Relaxed structures: Sb2Se3

Sheets with different numbers of (100) layers were taken from layered Sb2Se3, stacked as in the bulk. Each sheet stands free in vacuum, and its atoms and in-plane lattice relaxed.

A sheet of Sb2Se3 (Pnma), 1 layer, relaxed in PBE+D3(BJ) (Quantum ESPRESSO):
10
Lattice="9.6878 0 0 0 3.9934 0 0 0 18.0515" pbc="T T F"
Se 8.078 2.995 5.88
Sb 9.501 0.998 7.086
Se 4.519 0.998 7.271
Sb 6.233 2.995 8.193
Se 1.583 2.995 8.725
Se 8.105 0.998 9.327
Sb 3.455 0.998 9.858
Se 5.169 2.995 10.781
Sb 0.186 2.995 10.965
Se 1.609 0.998 12.171
